Relaxed structures: In4Te2SeS

In a sheet of In4Te2SeS, every In atom was replaced by Al or Ga. Each began in the structure of In4Te2SeS, and the atoms and the in-plane lattice relaxed within its symmetry.

A sheet of Al4Te2SeS, relaxed in PBEsol (VASP):
8
Lattice="6.6581 0 0 0 3.8486 0 0 0 18.0817" pbc="T T F"
Se 0.013 0 6.53
S 3.337 1.924 6.666
Al 2.282 0 7.62
Al 5.507 1.924 7.62
Al 2.257 0 10.192
Al 5.539 1.924 10.186
Te 0.017 0 11.552
Te 3.338 1.924 11.606

A sheet of Ga4Te2SeS, relaxed in PBEsol (VASP):
8
Lattice="6.6831 0 0 0 3.8629 0 0 0 17.9339" pbc="T T F"
Se 0.011 0 6.521
S 3.354 1.931 6.665
Ga 2.279 0 7.632
Ga 5.54 1.931 7.626
Ga 2.253 0 10.062
Ga 5.57 1.931 10.052
Te 0.013 0 11.401
Te 3.353 1.931 11.432
